Computed properties of Ba4Tl3InP4 (Cm)

This crystal was modelled from BaTlSb (P63mc) by replacing 25% of the Tl by In in an ordered pattern, then replacing Sb by P.

Method
Structure relaxed by r2SCAN in a DFT program. Also run on that structure: the hybrid HSE06. Relaxed separately: PBEsol.

Computing times, on virtual CPUs of a shared AMD EPYC server
Method | k-points | One run
r2SCAN | 5×3×5 | 1.9 min on 1 CPU
PBEsol | 5×3×5 | 74 s on 1 CPU
r2SCAN+D4 | 5×3×5 | 73 s on 1 CPU
HSE06 | 4×2×4 | 2.3 min on 2 CPUs
One run is the wall time to compute the 12-atom cell from scratch, at fixed geometry with those k-points, plus any analysis of its bands, orbitals and charges, which differs between methods. Semilocal runs correct the energies, forces and stresses of HSE06 for a coarse k-mesh, and a single run's time leaves them out.

Spin-orbit coupling is left out of the properties listed below, though the crystal holds Tl. The formation energy's elemental references include orthorhombic P. The HSE06 k-mesh is coarse, which can put its gap about 0.05 eV off.

Structure
The crystal is monoclinic (Cm). Its primitive cell in POSCAR format:
Ba4Tl3InP4
1.0
-4.5102 0 0
0 7.8156 0.0008
2.2551 -3.9087 -10.9778
P Ba In Tl
4 4 1 3
Direct
0.8351 0.1626 0.6703
0.3366 0.6758 0.6731
0.0855 0.7522 0.1709
0.5871 0.2538 0.1741
0.0057 0.3358 0.0114
0.5034 0.84 0.0068
0.2521 0.9186 0.5042
0.7545 0.4212 0.5091
0.8883 0.8924 0.7767
0.3931 0.3891 0.7861
0.6423 0.6429 0.2847
0.1429 0.1423 0.2859

Properties
Property | Method and value
Band gap (eV) | r2SCAN gives 1.00, HSE06 gives 1.17, PBEsol gives 0.76
Formation energy (eV/atom) | r2SCAN gives −0.828, PBEsol gives −0.692
Volume per atom (Å³) | r2SCAN gives 32.25, PBEsol gives 30.79
Bulk modulus (GPa) | PBEsol gives 39
Harmonic-mean hole mass (m_e) | r2SCAN gives 0.52, HSE06 gives 0.46, PBEsol gives 0.47
Shear modulus (GPa) | PBEsol gives 22

In r2SCAN the gap is indirect. The hybrid DD-PBE0 in a DFT program has no result, as it needs a permittivity, and no sound one was reached.

Stability
At 0 K, r2SCAN finds no imaginary vibration at the zone centre.